Relaxed structures: Sc3RhAl3Sn2

The outermost plane of Sc on both faces of a (10-10) film of Sc3RhAl3Sn2 was replaced by Zr, Er or Lu. The film has 18 atoms in its cell. They relaxed, at the in-plane lattice that an earlier step gave it.

A (10-10) film of Sc3RhAl3Sn2, about 12 Å thick (on the ordered crystal's own axes), relaxed in PBEsol:
18
Lattice="6.9374 0 0 0 4.1127 0 0 0 23.7592" pbc="T T F"
Sc 2.127 0 6.692
Sn 0.032 2.056 6.694
Al 4.265 2.056 7.52
Sc 6.263 0 8.793
Al 1.845 2.056 8.851
Rh 3.455 0 8.965
Al 4.245 2.056 10.228
Sn 6.925 2.056 10.877
Sc 2.062 0 11.301
Sc 5.531 0 12.458
Sn 3.456 2.056 12.882
Al 0.776 2.056 13.531
Rh 6.924 0 14.795
Al 5.313 2.056 14.908
Sc 2.795 0 14.966
Al 0.796 2.056 16.24
Sc 5.595 0 17.067
Sn 3.501 2.056 17.066

A (10-10) film of Sc3RhAl3Sn2, about 12 Å thick (on the ordered crystal's own axes), with Zr for the outermost Sc, relaxed in PBEsol:
18
Lattice="6.9374 0 0 0 4.1127 0 0 0 23.3744" pbc="T T F"
Zr 2.176 0 6.547
Sn 0.073 2.056 6.47
Al 4.243 2.056 7.28
Sc 6.232 0 8.589
Al 1.847 2.056 8.668
Rh 3.465 0 8.8
Al 4.235 2.056 10.051
Sn 6.914 2.056 10.652
Sc 2.033 0 11.145
Sc 5.501 0 12.23
Sn 3.446 2.056 12.723
Al 0.766 2.056 13.323
Rh 6.934 0 14.574
Al 5.315 2.056 14.707
Sc 2.764 0 14.785
Al 0.774 2.056 16.094
Zr 5.645 0 16.827
Sn 3.542 2.056 16.904

A (10-10) film of Sc3RhAl3Sn2, about 12 Å thick (on the ordered crystal's own axes), with Er for the outermost Sc, spin-polarized, relaxed in PBEsol:
18
Lattice="6.9374 0 0 0 4.1127 0 0 0 23.3744" pbc="T T F"
Er 2.227 0 6.215
Sn 6.889 2.056 6.453
Al 4.312 2.056 7.389
Sc 6.262 0 8.614
Al 1.835 2.056 8.619
Rh 3.448 0 8.773
Al 4.221 2.056 10.054
Sn 6.913 2.056 10.676
Sc 2.049 0 11.093
Sc 5.518 0 12.281
Sn 3.444 2.056 12.699
Al 0.752 2.056 13.32
Rh 6.917 0 14.601
Sc 2.793 0 14.76
Al 5.304 2.056 14.756
Al 0.843 2.056 15.985
Sn 3.42 2.056 16.922
Er 5.696 0 17.16

A (10-10) film of Sc3RhAl3Sn2, about 12 Å thick (on the ordered crystal's own axes), with Lu for the outermost Sc, relaxed in PBEsol:
18
Lattice="6.9374 0 0 0 4.1127 0 0 0 23.3744" pbc="T T F"
Lu 2.195 0 6.362
Sn 6.926 2.056 6.456
Al 4.284 2.056 7.33
Sc 6.258 0 8.608
Al 1.84 2.056 8.649
Rh 3.451 0 8.782
Al 4.236 2.056 10.038
Sn 6.917 2.056 10.676
Sc 2.048 0 11.115
Sc 5.517 0 12.26
Sn 3.449 2.056 12.699
Al 0.767 2.056 13.336
Rh 6.92 0 14.592
Al 5.309 2.056 14.726
Sc 2.789 0 14.766
Al 0.815 2.056 16.044
Sn 3.458 2.056 16.918
Lu 5.664 0 17.013
